Relaxed structures: In3GaS4

In In3GaS4, one In atom in 12 (site 1 of 3) was replaced by Cd, Sn or Hg. All runs used one cell of 32 atoms, in which the atoms and the lattice relaxed.

In3GaS4 (P3m1), relaxed in PBE+D3(BJ):
{"group": "P3m1", "cell": {"a": 3.802, "c": 16.127}, "sites": [["Ga", "1a", 0, 0, 0.6636], ["In", "1a", 0, 0, 0.8266], ["In", "1c", "2/3", "1/3", 0.1646], ["In", "1c", "2/3", "1/3", 0.3377], ["S", "1a", 0, 0, 0.0886], ["S", "1a", 0, 0, 0.4141], ["S", "1c", "2/3", "1/3", 0.6021], ["S", "1c", "2/3", "1/3", 0.9027]]}

Cd substituting for In (site 1 of 3) in In3GaS4 (P3m1), 1 in 12, spin-polarized, relaxed in PBE+D3(BJ):
{"group": "P3m1", "cell": {"a": 7.644, "c": 15.795}, "sites": [["Cd", "1a", 0, 0, 0.3407], ["Ga", "1c", "2/3", "1/3", 0.6609], ["Ga", "3d", 0.1666, 0.3332, 0.6604], ["In", "1a", 0, 0, 0.1665], ["In", "1c", "2/3", "1/3", 0.8278], ["In", "3d", 0.0024, 0.5012, 0.1645], ["In", "3d", 0.0053, 0.5026, 0.3413], ["In", "3d", 0.1667, 0.3334, 0.827], ["S", "1a", 0, 0, 0.5994], ["S", "1a", 0, 0, 0.9033], ["S", "1c", "2/3", "1/3", 0.0888], ["S", "1c", "2/3", "1/3", 0.4138], ["S", "3d", 0.0005, 0.5003, 0.9037], ["S", "3d", 0.1665, 0.333, 0.0865], ["S", "3d", 0.1677, 0.3353, 0.4167], ["S", "3d", 0.5002, 0.0005, 0.5996]]}

Sn substituting for In (site 1 of 3) in In3GaS4 (P3m1), 1 in 12, relaxed in PBE+D3(BJ):
{"group": "P3m1", "cell": {"a": 7.62, "c": 16.058}, "sites": [["Ga", "1c", "2/3", "1/3", 0.6632], ["Ga", "3d", 0.1665, 0.333, 0.6633], ["In", "1a", 0, 0, 0.1555], ["In", "1c", "2/3", "1/3", 0.8269], ["In", "3d", 0.1665, 0.333, 0.8271], ["In", "3d", 0.5014, 0.0028, 0.1648], ["In", "3d", 0.5028, 0.0057, 0.3382], ["S", "1a", 0, 0, 0.6021], ["S", "1a", 0, 0, 0.904], ["S", "1c", "2/3", "1/3", 0.0876], ["S", "1c", "2/3", "1/3", 0.4181], ["S", "3d", 0, 0.5, 0.9036], ["S", "3d", 0.0001, 0.5, 0.6018], ["S", "3d", 0.1666, 0.3333, 0.4157], ["S", "3d", 0.1699, 0.3398, 0.0871], ["Sn", "1a", 0, 0, 0.3378]]}

Hg substituting for In (site 1 of 3) in In3GaS4 (P3m1), 1 in 12, spin-polarized, relaxed in PBE+D3(BJ):
{"group": "P3m1", "cell": {"a": 7.64, "c": 15.795}, "sites": [["Ga", "1c", "2/3", "1/3", 0.6604], ["Ga", "3d", 0.1665, 0.333, 0.6602], ["Hg", "1a", 0, 0, 0.3271], ["In", "1a", 0, 0, 0.1581], ["In", "1c", "2/3", "1/3", 0.8273], ["In", "3d", 0.0021, 0.501, 0.1675], ["In", "3d", 0.0074, 0.5037, 0.3446], ["In", "3d", 0.1668, 0.3336, 0.8269], ["S", "1a", 0, 0, 0.5992], ["S", "1a", 0, 0, 0.9032], ["S", "1c", "2/3", "1/3", 0.091], ["S", "1c", "2/3", "1/3", 0.415], ["S", "3d", 0.0001, 0.5, 0.9036], ["S", "3d", 0.1645, 0.329, 0.4178], ["S", "3d", 0.1694, 0.3389, 0.0863], ["S", "3d", 0.5001, 0.0001, 0.5994]]}
